Relaxed structures: W2GeSi3

A uniaxial stress strained W2GeSi3 along [100]. Positive strain is tensile. Indices refer to the conventional cell of the ordered crystal (Cmmm). On the tetragonal axes of the simpler crystal in which Si and Ge aren't told apart, [100] is of the type <100>. The atoms and the rest of the lattice relaxed, so that the only stress is the imposed one.

W2GeSi3 (Cmmm), -1% uniaxial strain along [100], relaxed in PBEsol:
{"group": "Cmmm", "cell": {"a": 6.394, "b": 15.834, "c": 3.238}, "sites": [["Ge", "4j", 0, 0.1663, 0.5], ["Si", "4j", 0, 0.3329, 0.5], ["Si", "8p", 0.2464, 0.4184, 0], ["W", "2c", 0, 0.5, 0.5], ["W", "2d", 0, 0, 0.5], ["W", "4e", 0.25, 0.25, 0]]}

W2GeSi3 (Cmmm), -2% uniaxial strain along [100], relaxed in PBEsol:
{"group": "Cmmm", "cell": {"a": 6.329, "b": 15.858, "c": 3.247}, "sites": [["Ge", "4j", 0, 0.1662, 0.5], ["Si", "4j", 0, 0.3329, 0.5], ["Si", "8p", 0.2464, 0.4184, 0], ["W", "2c", 0, 0.5, 0.5], ["W", "2d", 0, 0, 0.5], ["W", "4e", 0.25, 0.25, 0]]}

W2GeSi3 (Cmmm), -3% uniaxial strain along [100], relaxed in PBEsol:
{"group": "Cmmm", "cell": {"a": 6.265, "b": 15.885, "c": 3.256}, "sites": [["Ge", "4j", 0, 0.1662, 0.5], ["Si", "4j", 0, 0.3329, 0.5], ["Si", "8p", 0.2464, 0.4184, 0], ["W", "2c", 0, 0.5, 0.5], ["W", "2d", 0, 0, 0.5], ["W", "4e", 0.25, 0.25, 0]]}

W2GeSi3 (Cmmm), -3% uniaxial strain along [100], other dimensions held, relaxed in PBEsol:
{"group": "Cmmm", "cell": {"a": 6.265, "b": 15.81, "c": 3.229}, "sites": [["Ge", "4j", 0, 0.1661, 0.5], ["Si", "4j", 0, 0.333, 0.5], ["Si", "8p", 0.2464, 0.4182, 0], ["W", "2c", 0, 0.5, 0.5], ["W", "2d", 0, 0, 0.5], ["W", "4e", 0.25, 0.25, 0]]}
